Relaxed structures: VNbO4

Films of VNbO4 were cut with (010) or (110) faces. Each has the bulk's composition, and bare surfaces. Indices refer to the conventional cell of the ordered crystal (C2/c). The in-plane lattice was held at the bulk's, and all atoms relaxed.

VNbO4 (C2/c), spin-polarized, relaxed in r2SCAN+D3(BJ)-ATM:
{"group": "C2/c", "cell": {"a": 6.526, "b": 10.184, "c": 4.848, "beta": 131.83}, "sites": [["Nb", "4e", 0, 0.1318, 0.75], ["O", "8f", 0.1847, 0.2899, 0.1615], ["O", "8f", 0.2348, 0.0345, 0.2443], ["V", "4e", 0, 0.4043, 0.25]]}

The (010) surface of VNbO4 (C2/c), 10.0 Å film, spin-polarized, relaxed in HSE06:
24
Lattice="4.852 0.206 0 -0.6774 4.8157 0 0 0 22.1179" pbc="T T F"
O 3.119 2.562 6.174
O 0.717 4.867 6.174
V -0.508 3.612 6.963
Nb 2.257 1.307 7.195
O 3.876 0.302 7.759
O 0.638 2.311 7.759
O 1.534 0.113 8.92
O 2.98 2.501 8.92
V -0.169 1.204 9.25
Nb 1.918 3.715 9.939
O 0.468 2.581 10.488
O 3.368 4.848 10.488
O 2.894 2.684 11.63
O 0.942 4.745 11.63
Nb -0.508 3.612 12.179
V 2.257 1.307 12.868
O 3.96 0.216 13.198
O 0.554 2.398 13.198
O 1.45 0.199 14.359
O 3.064 2.414 14.359
Nb -0.169 1.204 14.923
V 1.918 3.715 15.154
O 0.693 2.459 15.944
O 3.143 4.97 15.944

The (010) surface of VNbO4 (C2/c), 10.0 Å film, spin-polarized, relaxed in PBEsol:
24
Lattice="4.9691 0 0 -0.8925 4.7224 0 0 0 22.1179" pbc="T T F"
O 3.316 2.368 6.376
O 0.314 4.715 6.376
Nb 2.261 1.181 7.313
V -0.669 3.542 7.516
O 0.81 2.37 8.028
O 2.82 4.713 8.028
O 1.335 0.018 8.958
O 3.187 2.344 8.958
V -0.223 1.181 9.329
Nb 1.815 3.542 9.898
O 0.33 2.469 10.598
O 3.301 4.615 10.598
O 2.814 2.469 11.52
O 0.816 4.615 11.52
Nb -0.669 3.542 12.22
V 2.261 1.181 12.789
O 3.82 0.018 13.16
O 0.703 2.344 13.16
O 3.294 2.37 14.09
O 0.336 4.713 14.09
V 1.815 3.542 14.602
Nb -0.223 1.181 14.805
O 0.832 2.368 15.742
O 2.799 4.715 15.742

The (010) surface of VNbO4 (C2/c), 10.0 Å film, spin-polarized, relaxed in r2SCAN+D3(BJ)-ATM:
24
Lattice="4.8778 0.2058 0 -0.6805 4.7991 0 0 0 22.1179" pbc="T T F"
O 3.146 2.564 6.173
O 0.711 4.84 6.173
V -0.51 3.599 6.963
Nb 2.269 1.303 7.204
O 3.903 0.29 7.769
O 0.635 2.315 7.769
O 1.535 0.123 8.921
O 3.002 2.483 8.921
V -0.17 1.2 9.253
Nb 1.929 3.702 9.94
O 0.459 2.56 10.489
O 3.398 4.845 10.489
O 2.898 2.663 11.629
O 0.959 4.742 11.629
Nb -0.51 3.599 12.178
V 2.269 1.303 12.865
O 3.974 0.226 13.196
O 0.563 2.38 13.196
O 1.464 0.187 14.349
O 3.073 2.418 14.349
Nb -0.17 1.2 14.914
V 1.929 3.702 15.155
O 0.707 2.461 15.945
O 3.15 4.943 15.945

The (110) surface of VNbO4 (C2/c), 8.8 Å film, spin-polarized, relaxed in HSE06:
24
Lattice="4.8575 -0.1008 0 -2.0796 5.6966 0 0 0 20.5884" pbc="T T F"
O 3.205 3.288 6.144
O 3.029 0.143 6.816
O 0.725 0.79 7.003
Nb -0.606 4.646 7.029
V 2.073 2.096 7.298
O 0.566 3.326 7.976
V 4.142 0.284 8.389
O 3.219 4.384 8.564
O 3.065 1.925 9.002
O 0.68 5.272 9.559
O 0.444 1.26 9.713
Nb -0.24 3.356 9.86
Nb 2.014 0.967 10.728
O 1.33 3.063 10.875
O -0.985 4.748 11.029
O 3.567 2.298 11.586
O 1.333 5.536 12.024
V 2.49 3.939 12.199
O 1.209 0.998 12.613
V -0.298 2.227 13.29
O 1.05 3.533 13.585
Nb 0.301 5.373 13.56
O -1.254 4.181 13.772
O 3.427 0.935 14.444

The (110) surface of VNbO4 (C2/c), 8.8 Å film, spin-polarized, relaxed in PBEsol:
24
Lattice="4.806 0 0 -1.9416 5.5595 0 0 0 20.5884" pbc="T T F"
O 3.129 3.21 6.193
O 2.938 0.191 6.799
O 0.626 0.798 6.984
Nb -0.582 4.492 7.04
V 2.099 1.972 7.246
O 0.647 3.214 7.921
V 4.063 0.413 8.378
O 3.224 4.405 8.637
O 3.009 1.96 8.957
O 0.75 5.174 9.483
O 0.395 1.249 9.721
Nb -0.176 3.297 9.826
Nb 2.021 0.991 10.762
O 1.45 3.039 10.868
O -0.846 4.673 11.105
O 3.642 2.327 11.632
O 1.485 5.443 11.952
V 2.588 3.874 12.21
O 1.198 1.074 12.668
V -0.253 2.316 13.342
Nb 0.486 5.355 13.549
O 1.219 3.49 13.605
O -1.093 4.097 13.79
O 3.522 1.078 14.395

The (110) surface of VNbO4 (C2/c), 8.8 Å film, spin-polarized, relaxed in r2SCAN:
24
Lattice="4.8505 -0.0979 0 -2.073 5.7081 0 0 0 20.5884" pbc="T T F"
O 3.169 3.278 6.138
O 3.027 0.139 6.789
O 0.714 0.803 6.977
Nb -0.614 4.64 7.024
V 2.078 2.084 7.282
O 0.556 3.32 7.955
V 4.127 0.325 8.347
O 3.17 4.428 8.561
O 3.056 1.928 8.98
O 0.673 5.279 9.531
O 0.426 1.258 9.711
Nb -0.226 3.378 9.862
Nb 2.001 0.956 10.727
O 1.349 3.076 10.878
O -0.971 4.763 11.058
O 3.57 2.308 11.608
O 1.383 5.516 12.027
V 2.499 3.911 12.241
O 1.219 1.014 12.633
V -0.303 2.25 13.306
O 1.061 3.531 13.611
Nb 0.316 5.402 13.564
O -1.252 4.195 13.799
O 3.456 0.958 14.451

The (110) surface of VNbO4 (C2/c), 8.8 Å film, spin-polarized, relaxed in r2SCAN+D3(BJ)-ATM:
24
Lattice="4.8421 -0.0976 0 -2.0692 5.695 0 0 0 20.5884" pbc="T T F"
O 3.173 3.282 6.134
O 3.036 0.137 6.788
O 0.725 0.809 6.99
Nb -0.603 4.637 7.03
V 2.08 2.1 7.288
O 0.56 3.31 7.958
V 4.123 0.32 8.352
O 3.162 4.412 8.565
O 3.053 1.922 8.982
O 0.668 5.266 9.526
O 0.419 1.254 9.718
Nb -0.23 3.368 9.861
Nb 2.002 0.957 10.727
O 1.353 3.07 10.871
O -0.965 4.754 11.062
O 3.561 2.304 11.606
O 1.383 5.51 12.024
V 2.491 3.907 12.237
O 1.212 1.014 12.63
V -0.308 2.224 13.301
O 1.047 3.516 13.599
Nb 0.306 5.382 13.559
O -1.264 4.188 13.801
O 3.441 0.945 14.454
